Relaxed structures: NbMoC2

Biaxial strain was applied to NbMoC2 in the (001) plane. Positive strain is tensile. Indices refer to the conventional cell of the ordered crystal (Pmm2). On the hexagonal axes of the simpler crystal in which Mo and Nb aren't told apart, (001) is of the type {10-10}. The atoms and the rest of the lattice relaxed, so that the only stress is the imposed one.

NbMoC2 (Pmm2), relaxed in SCAN (VASP):
{"group": "Pmm2", "cell": {"a": 2.854, "b": 2.985, "c": 5.163}, "sites": [["C", "1a", 0, 0, 0.3221], ["C", "1b", 0, 0.5, 0.8435], ["Mo", "1c", 0.5, 0, 0.0023], ["Nb", "1d", 0.5, 0.5, 0.4988]]}

NbMoC2 (Pmm2), relaxed in LDA (SIESTA):
{"group": "Pmm2", "cell": {"a": 2.826, "b": 2.947, "c": 5.103}, "sites": [["C", "1a", 0, 0, 0.3236], ["C", "1b", 0, 0.5, 0.8421], ["Mo", "1c", 0.5, 0, 0.002], ["Nb", "1d", 0.5, 0.5, 0.499]]}

NbMoC2 (Pmm2), -0.5% biaxial strain in the (001) plane, relaxed in r2SCAN (VASP):
{"group": "Pmm2", "cell": {"a": 2.832, "b": 2.969, "c": 5.18}, "sites": [["C", "1a", 0, 0, 0.3239], ["C", "1b", 0, 0.5, 0.8412], ["Mo", "1c", 0.5, 0, 0.0028], ["Nb", "1d", 0.5, 0.5, 0.4988]]}

NbMoC2 (Pmm2), -0.5% biaxial strain in the (001) plane, relaxed in PBEsol (VASP):
{"group": "Pmm2", "cell": {"a": 2.821, "b": 2.942, "c": 5.139}, "sites": [["C", "1a", 0, 0, 0.3233], ["C", "1b", 0, 0.5, 0.8416], ["Mo", "1c", 0.5, 0, 0.0025], ["Nb", "1d", 0.5, 0.5, 0.4992]]}

NbMoC2 (Pmm2), -0.5% biaxial strain in the (001) plane, relaxed in SCAN (VASP):
{"group": "Pmm2", "cell": {"a": 2.84, "b": 2.97, "c": 5.181}, "sites": [["C", "1a", 0, 0, 0.3217], ["C", "1b", 0, 0.5, 0.8432], ["Mo", "1c", 0.5, 0, 0.0027], ["Nb", "1d", 0.5, 0.5, 0.4991]]}

NbMoC2 (Pmm2), -0.5% biaxial strain in the (001) plane, relaxed in LDA (SIESTA):
{"group": "Pmm2", "cell": {"a": 2.812, "b": 2.932, "c": 5.122}, "sites": [["C", "1a", 0, 0, 0.3232], ["C", "1b", 0, 0.5, 0.8417], ["Mo", "1c", 0.5, 0, 0.0024], ["Nb", "1d", 0.5, 0.5, 0.4993]]}

NbMoC2 (Pmm2), +0.5% biaxial strain in the (001) plane, relaxed in r2SCAN (VASP):
{"group": "Pmm2", "cell": {"a": 2.861, "b": 2.999, "c": 5.145}, "sites": [["C", "1a", 0, 0, 0.3245], ["C", "1b", 0, 0.5, 0.8418], ["Mo", "1c", 0.5, 0, 0.0021], ["Nb", "1d", 0.5, 0.5, 0.4983]]}

NbMoC2 (Pmm2), +0.5% biaxial strain in the (001) plane, relaxed in PBEsol (VASP):
{"group": "Pmm2", "cell": {"a": 2.85, "b": 2.972, "c": 5.102}, "sites": [["C", "1a", 0, 0, 0.3241], ["C", "1b", 0, 0.5, 0.8422], ["Mo", "1c", 0.5, 0, 0.0017], ["Nb", "1d", 0.5, 0.5, 0.4986]]}

NbMoC2 (Pmm2), +0.5% biaxial strain in the (001) plane, relaxed in SCAN (VASP):
{"group": "Pmm2", "cell": {"a": 2.868, "b": 3.0, "c": 5.145}, "sites": [["C", "1a", 0, 0, 0.3224], ["C", "1b", 0, 0.5, 0.8439], ["Mo", "1c", 0.5, 0, 0.002], ["Nb", "1d", 0.5, 0.5, 0.4984]]}

NbMoC2 (Pmm2), +0.5% biaxial strain in the (001) plane, relaxed in LDA (SIESTA):
{"group": "Pmm2", "cell": {"a": 2.84, "b": 2.961, "c": 5.085}, "sites": [["C", "1a", 0, 0, 0.324], ["C", "1b", 0, 0.5, 0.8425], ["Mo", "1c", 0.5, 0, 0.0016], ["Nb", "1d", 0.5, 0.5, 0.4987]]}

NbMoC2 (Pmm2), +1% biaxial strain in the (001) plane, relaxed in r2SCAN (VASP):
{"group": "Pmm2", "cell": {"a": 2.875, "b": 3.014, "c": 5.128}, "sites": [["C", "1a", 0, 0, 0.3249], ["C", "1b", 0, 0.5, 0.8421], ["Mo", "1c", 0.5, 0, 0.0017], ["Nb", "1d", 0.5, 0.5, 0.498]]}

NbMoC2 (Pmm2), +1% biaxial strain in the (001) plane, relaxed in PBEsol (VASP):
{"group": "Pmm2", "cell": {"a": 2.864, "b": 2.986, "c": 5.084}, "sites": [["C", "1a", 0, 0, 0.3245], ["C", "1b", 0, 0.5, 0.8426], ["Mo", "1c", 0.5, 0, 0.0013], ["Nb", "1d", 0.5, 0.5, 0.4983]]}

NbMoC2 (Pmm2), +1% biaxial strain in the (001) plane, relaxed in SCAN (VASP):
{"group": "Pmm2", "cell": {"a": 2.882, "b": 3.015, "c": 5.126}, "sites": [["C", "1a", 0, 0, 0.3228], ["C", "1b", 0, 0.5, 0.8442], ["Mo", "1c", 0.5, 0, 0.0016], ["Nb", "1d", 0.5, 0.5, 0.4981]]}

NbMoC2 (Pmm2), +1% biaxial strain in the (001) plane, relaxed in LDA (SIESTA):
{"group": "Pmm2", "cell": {"a": 2.855, "b": 2.976, "c": 5.066}, "sites": [["C", "1a", 0, 0, 0.3244], ["C", "1b", 0, 0.5, 0.8428], ["Mo", "1c", 0.5, 0, 0.0011], ["Nb", "1d", 0.5, 0.5, 0.4983]]}

NbMoC2 (Pmm2), +1% biaxial strain in the (001) plane, other dimensions held, relaxed in r2SCAN (VASP):
{"group": "Pmm2", "cell": {"a": 2.875, "b": 3.014, "c": 5.162}, "sites": [["C", "1a", 0, 0, 0.3246], ["C", "1b", 0, 0.5, 0.8418], ["Mo", "1c", 0.5, 0, 0.0021], ["Nb", "1d", 0.5, 0.5, 0.4982]]}

NbMoC2 (Pmm2), +1% biaxial strain in the (001) plane, other dimensions held, relaxed in PBEsol (VASP):
{"group": "Pmm2", "cell": {"a": 2.864, "b": 2.986, "c": 5.12}, "sites": [["C", "1a", 0, 0, 0.3241], ["C", "1b", 0, 0.5, 0.8423], ["Mo", "1c", 0.5, 0, 0.0018], ["Nb", "1d", 0.5, 0.5, 0.4985]]}

NbMoC2 (Pmm2), +1% biaxial strain in the (001) plane, other dimensions held, relaxed in SCAN (VASP):
{"group": "Pmm2", "cell": {"a": 2.882, "b": 3.015, "c": 5.163}, "sites": [["C", "1a", 0, 0, 0.3224], ["C", "1b", 0, 0.5, 0.844], ["Mo", "1c", 0.5, 0, 0.002], ["Nb", "1d", 0.5, 0.5, 0.4983]]}

NbMoC2 (Pmm2), +1% biaxial strain in the (001) plane, other dimensions held, relaxed in LDA (SIESTA):
{"group": "Pmm2", "cell": {"a": 2.855, "b": 2.976, "c": 5.103}, "sites": [["C", "1a", 0, 0, 0.324], ["C", "1b", 0, 0.5, 0.8425], ["Mo", "1c", 0.5, 0, 0.0016], ["Nb", "1d", 0.5, 0.5, 0.4985]]}
